Relaxed structures: NaICl2

In NaICl2, every Na atom was replaced by Li or Rb. Each began in the structure of NaICl2, and the atoms and the lattice relaxed within its symmetry.

NaICl2 (P63/mmc), relaxed in PBEsol (Quantum ESPRESSO):
{"group": "P6_3/mmc", "cell": {"a": 4.383, "c": 15.378}, "sites": [["Cl", "4f", "1/3", "2/3", 0.0837], ["I", "2c", "1/3", "2/3", 0.25], ["Na", "2a", 0, 0, 0]]}

NaICl2 (P63/mmc), relaxed in SOGGA11 (VASP):
{"group": "P6_3/mmc", "cell": {"a": 4.768, "c": 16.006}, "sites": [["Cl", "4f", "1/3", "2/3", 0.09], ["I", "2c", "1/3", "2/3", 0.25], ["Na", "2a", 0, 0, 0]]}

LiICl2 (P63/mmc), relaxed in PBEsol (Quantum ESPRESSO):
{"group": "P6_3/mmc", "cell": {"a": 4.014, "c": 15.129}, "sites": [["Cl", "4f", "1/3", "2/3", 0.0809], ["I", "2c", "1/3", "2/3", 0.25], ["Li", "2a", 0, 0, 0]]}

LiICl2 (P63/mmc), relaxed in r2SCAN (VASP):
{"group": "P6_3/mmc", "cell": {"a": 4.043, "c": 15.288}, "sites": [["Cl", "4f", "1/3", "2/3", 0.0817], ["I", "2c", "1/3", "2/3", 0.25], ["Li", "2a", 0, 0, 0]]}

LiICl2 (P63/mmc), relaxed in SOGGA11 (VASP):
{"group": "P6_3/mmc", "cell": {"a": 4.386, "c": 15.394}, "sites": [["Cl", "4f", "1/3", "2/3", 0.0837], ["I", "2c", "1/3", "2/3", 0.25], ["Li", "2a", 0, 0, 0]]}

RbICl2 (P63/mmc), relaxed in PBEsol (Quantum ESPRESSO):
{"group": "P6_3/mmc", "cell": {"a": 5.282, "c": 15.149}, "sites": [["Cl", "4f", "1/3", "2/3", 0.0814], ["I", "2c", "1/3", "2/3", 0.25], ["Rb", "2a", 0, 0, 0]]}

RbICl2 (P63/mmc), relaxed in SOGGA11 (VASP):
{"group": "P6_3/mmc", "cell": {"a": 5.647, "c": 16.579}, "sites": [["Cl", "4f", "1/3", "2/3", 0.0958], ["I", "2c", "1/3", "2/3", 0.25], ["Rb", "2a", 0, 0, 0]]}
